Relaxed structures: KAuCl2

In KAuCl2, one Cl atom in 16 was replaced by Te or I. All runs used one cell of 32 atoms, in which the atoms and the lattice relaxed.

Te substituting for Cl in KAuCl2 (P63/mmc), 1 in 16, spin-polarized, relaxed in r2SCAN (VASP):
{"group": "P3m1", "cell": {"a": 9.732, "c": 14.827}, "sites": [["Au", "1a", 0, 0, 0.2807], ["Au", "1c", "2/3", "1/3", 0.7435], ["Au", "3d", 0.1815, 0.3631, 0.7495], ["Au", "3d", 0.5123, 0.0245, 0.2466], ["Cl", "1a", 0, 0, 0.4369], ["Cl", "1c", "2/3", "1/3", 0.5913], ["Cl", "1c", "2/3", "1/3", 0.896], ["Cl", "3d", 0.1779, 0.3558, 0.903], ["Cl", "3d", 0.1799, 0.3598, 0.5962], ["Cl", "3d", 0.5092, 0.0184, 0.4], ["Cl", "3d", 0.5109, 0.0217, 0.0931], ["K", "1b", "1/3", "2/3", 0.0249], ["K", "1b", "1/3", "2/3", 0.4738], ["K", "3d", 0.3349, 0.1674, 0.5097], ["K", "3d", 0.3404, 0.1702, 0.9812], ["Te", "1a", 0, 0, 0.1146]]}

Te substituting for Cl in KAuCl2 (P63/mmc), 1 in 16, spin-polarized, relaxed in PBEsol (VASP):
{"group": "P3m1", "cell": {"a": 10.013, "c": 14.226}, "sites": [["Au", "1a", 0, 0, 0.2809], ["Au", "1c", "2/3", "1/3", 0.7414], ["Au", "3d", 0.1712, 0.3424, 0.7507], ["Au", "3d", 0.5036, 0.0072, 0.2467], ["Cl", "1a", 0, 0, 0.4421], ["Cl", "1c", "2/3", "1/3", 0.5837], ["Cl", "1c", "2/3", "1/3", 0.8993], ["Cl", "3d", 0.1682, 0.3364, 0.9091], ["Cl", "3d", 0.1727, 0.3454, 0.5924], ["Cl", "3d", 0.5025, 0.0051, 0.4052], ["Cl", "3d", 0.5033, 0.0067, 0.0882], ["K", "1b", "1/3", "2/3", 0.0077], ["K", "1b", "1/3", "2/3", 0.4885], ["K", "3d", 0.3357, 0.1679, 0.5038], ["K", "3d", 0.3458, 0.1729, 0.9868], ["Te", "1a", 0, 0, 0.1079]]}

I substituting for Cl in KAuCl2 (P63/mmc), 1 in 16, relaxed in r2SCAN (VASP):
{"group": "P3m1", "cell": {"a": 9.806, "c": 14.75}, "sites": [["Au", "1a", 0, 0, 0.2796], ["Au", "1c", "2/3", "1/3", 0.7436], ["Au", "3d", 0.1737, 0.3475, 0.7496], ["Au", "3d", 0.5058, 0.0116, 0.2471], ["Cl", "1a", 0, 0, 0.4345], ["Cl", "1c", "2/3", "1/3", 0.5903], ["Cl", "1c", "2/3", "1/3", 0.8971], ["Cl", "3d", 0.1706, 0.3412, 0.9038], ["Cl", "3d", 0.1743, 0.3486, 0.5955], ["Cl", "3d", 0.5046, 0.0093, 0.4013], ["Cl", "3d", 0.5049, 0.0099, 0.0928], ["I", "1a", 0, 0, 0.1092], ["K", "1b", "1/3", "2/3", 0.0103], ["K", "1b", "1/3", "2/3", 0.4849], ["K", "3d", 0.3359, 0.168, 0.5056], ["K", "3d", 0.3437, 0.1718, 0.9877]]}

I substituting for Cl in KAuCl2 (P63/mmc), 1 in 16, relaxed in PBEsol (VASP):
{"group": "P3m1", "cell": {"a": 10.013, "c": 14.224}, "sites": [["Au", "1a", 0, 0, 0.2795], ["Au", "1c", "2/3", "1/3", 0.7422], ["Au", "3d", 0.1702, 0.3403, 0.7503], ["Au", "3d", 0.5025, 0.005, 0.2473], ["Cl", "1a", 0, 0, 0.4387], ["Cl", "1c", "2/3", "1/3", 0.5844], ["Cl", "1c", "2/3", "1/3", 0.9003], ["Cl", "3d", 0.1674, 0.3347, 0.9087], ["Cl", "3d", 0.1715, 0.343, 0.592], ["Cl", "3d", 0.5018, 0.0036, 0.4057], ["Cl", "3d", 0.5022, 0.0043, 0.0887], ["I", "1a", 0, 0, 0.1037], ["K", "1b", "1/3", "2/3", 0.0043], ["K", "1b", "1/3", "2/3", 0.4914], ["K", "3d", 0.3357, 0.1678, 0.5031], ["K", "3d", 0.3457, 0.1729, 0.9895]]}
